Cubic ZnGa7 from first principles

ZnGa7 was derived from AgGa7 (Fm-3m) by replacing Ag by Zn.

The geometry is from PBEsol (our DFT code, 420 eV cutoff) under symmetry constraints. Values from the hybrid HSE06 (our DFT code) and the machine-learned potential PET-OMat-S follow a separate relaxation.

Computing times, on virtual CPUs of a shared AMD EPYC server
Method | k-points | One run
PBEsol (our DFT code) | 8×8×8 | 21 s on 1 CPU
r2SCAN (our DFT code) | 8×8×8 | 18 s on 1 CPU
HSE06 (our DFT code) | 7×7×7 | 21 s on 8 CPUs
HSE12 (our DFT code) | 7×7×7 | 34 s on 8 CPUs
PET-OMat-S | n/a | under 1 s on 1 CPU
One run is the wall time to compute the 8-atom cell from scratch, at fixed geometry with those k-points, plus any analysis of its bands, orbitals and charges, which differs between methods.

A machine-learned potential finds that this structure, once disturbed, distorts and gains at least 15 meV per atom. PBEsol: This metal's shear constants change too much with the k-mesh or smearing to give. HSE06 tends to make a metal's bands too wide and its moments too large, so a GGA is often nearer to measurement. The density of states is a broadened average over interpolated bands, and can be 20% or more from the value at the Fermi level itself. A review of the runs doubts the density of states from HSE06 (our DFT code) and HSE12 (our DFT code), as the k-mesh, or the interpolation on it, may be too coarse.

Formation energy (eV/atom): PBEsol gives 0.031, HSE06 gives 0.064, PET-OMat-S gives 0.037
Volume per atom (Å³): PBEsol gives 17.24, HSE06 gives 18.07, PET-OMat-S gives 18.45
Bulk modulus (GPa): PBEsol gives 63
Density of states at E_F (states/eV per atom): PBEsol gives 0.38, HSE06 gives 0.25
Highest phonon at Γ (cm⁻¹): PBEsol gives 171, HSE06 gives 161, PET-OMat-S gives 135

It has no band gap in PBEsol, and the states at the Fermi level are mainly Ga p and Ga s. It has none in HSE06 or HSE12 either. mBEEF in the program VASP has no result, as its relaxation didn't settle in 14 steps.

At 0 K, PET-OMat-S finds almost no stiffness against one strain. In PBEsol it is unstable against its elements.

data_ZnGa7
_symmetry_space_group_name_H-M 'Fm-3m'
_symmetry_Int_Tables_number 225
_cell_length_a 8.202
_cell_length_b 8.202
_cell_length_c 8.202
_cell_angle_alpha 90
_cell_angle_beta 90
_cell_angle_gamma 90
loop_
_atom_site_label
_atom_site_fract_x
_atom_site_fract_y
_atom_site_fract_z
Ga1 0 0 0.5
Ga2 0 0.25 0.25
Zn1 0 0 0